Relaxed structures: InGaAl8As10

One point defect at a time was put into InGaAl8As10: Al vacancy (site 3 of 8); As vacancy (site 8 of 10). The perfect cell has 40 atoms. Its lattice was held, and the atoms relaxed.

InGaAl8As10 (P1), relaxed in PBE (GPAW):
40
Lattice="0 -8.1887 0 10.6164 -2.0472 0.0019 -3.1394 4.0943 11.1083" pbc="T T T"
In 10.612 -6.141 0.008
In 10.612 -2.047 0.008
As 8.124 -6.142 0.891
As 8.124 -2.047 0.891
Al 3.951 -8.189 1.11
Al 3.951 -4.094 1.11
As 1.659 -4.095 2.06
As 1.659 -0.001 2.06
Al 7.824 -8.189 2.263
Al 7.824 -4.094 2.263
As 5.483 -8.189 3.069
As 5.483 -4.094 3.069
Al 1.215 -6.142 3.398
Al 1.215 -2.047 3.398
As -1.164 -6.142 4.149
As -1.164 -2.047 4.149
Al 5.095 -6.141 4.43
Al 5.095 -2.047 4.43
As 2.778 -6.142 5.327
As 2.778 -2.048 5.327
Ga -1.565 -4.094 5.546
Ga -1.565 0 5.546
As 6.667 -6.141 6.35
As 6.667 -2.047 6.35
Al 2.393 -4.094 6.687
Al 2.393 0 6.687
As 0.042 -4.095 7.478
As 0.042 -0.001 7.478
Al 6.27 -4.094 7.713
Al 6.27 0 7.713
As 3.946 -4.094 8.636
As 3.946 0 8.636
Al -0.352 -2.047 8.836
Al -0.352 2.047 8.836
As 7.91 -4.094 9.548
As 7.91 0 9.548
Al 3.51 -2.047 10.003
Al 3.51 2.048 10.003
As 1.156 -2.047 10.822
As 1.156 2.047 10.822

A neutral Al vacancy (site 3 of 8) in InGaAl8As10 (P1), 40-atom cell, relaxed in PBE (GPAW):
39
Lattice="0 -8.1887 0 10.6164 -2.0472 0.0019 -3.1394 4.0943 11.1083" pbc="T T T"
In 0.007 -4.095 0.027
As 8.123 -6.133 0.879
As 8.14 -2.057 0.869
Al 3.952 -8.188 1.099
Al 3.956 -4.097 1.106
As 1.668 -4.089 2.089
As 1.663 -0.001 2.078
Al 7.801 -8.193 2.25
Al 7.82 -4.092 2.262
As 5.462 -8.187 3.081
As 5.473 -4.088 3.082
Al 1.208 -6.147 3.445
Al 1.226 -2.038 3.461
As 9.43 -8.203 4.147
As -1.173 -2.04 4.156
Al 5.05 -6.143 4.467
Al 5.043 -2.04 4.467
As 2.738 -6.125 5.403
As 2.736 -2.009 5.446
Ga 9.047 -6.145 5.541
Ga -1.548 -0.004 5.595
As 6.666 -6.146 6.355
As 6.656 -2.045 6.357
Al 2.377 -4.084 6.744
As 0.226 -0.004 7.35
As 0.017 -4.098 7.493
Al 6.261 -4.095 7.715
Al 6.219 -0.003 7.72
As 3.861 -0.003 8.491
As 3.95 -4.098 8.671
Al -0.307 -1.991 8.782
Al -0.302 1.982 8.774
As -2.675 -2.031 9.528
As -2.689 2.018 9.515
Al 3.519 -1.992 9.952
Al 3.519 1.985 9.952
As 1.167 -2.043 10.808
As 1.163 2.041 10.81
In -3.108 4.081 11.099

A neutral As vacancy (site 8 of 10) in InGaAl8As10 (P1), 40-atom cell, spin-polarized, relaxed in PBE (GPAW):
39
Lattice="0 -8.1887 0 10.6164 -2.0472 0.0019 -3.1394 4.0943 11.1083" pbc="T T T"
In 0.025 -8.179 0.015
In 10.523 -6.216 0.029
As 8.125 -2.089 0.924
As 8.018 -6.33 1.006
Al 3.953 -4.019 1.098
Al 4.082 -7.992 1.347
As 1.638 -4.088 2.043
As 1.7 0.024 2.095
Al 7.835 -4.176 2.246
Al 7.46 -8.409 2.465
As 5.497 -4.084 3.034
Al 1.142 -6.126 3.389
Al 1.239 -2.041 3.411
As 9.354 -8.212 4.151
Al 5.013 -6.248 4.174
As -1.149 -2.045 4.166
Al 5.34 -1.902 4.243
As 2.945 -1.983 5.23
As 2.757 -6.146 5.285
Ga 9.025 -6.152 5.541
Ga -1.528 0.002 5.602
As 6.587 -6.201 6.204
As 6.692 -2.044 6.341
Al 2.46 -4.047 6.62
Al 2.432 -0.006 6.674
As 0.072 -4.079 7.446
As 0.096 0.024 7.538
Al 6.225 -4.142 7.624
Al 6.283 0.008 7.704
As 3.938 -4.094 8.628
As 3.963 -0.001 8.654
Al -0.352 -2.054 8.839
Al -0.316 2.105 8.905
As 7.881 -4.119 9.485
As 7.902 -0.029 9.58
Al 3.519 -2.05 10.033
Al 3.516 2.048 10.025
As 1.161 -1.99 10.839
As 1.192 2.204 10.946
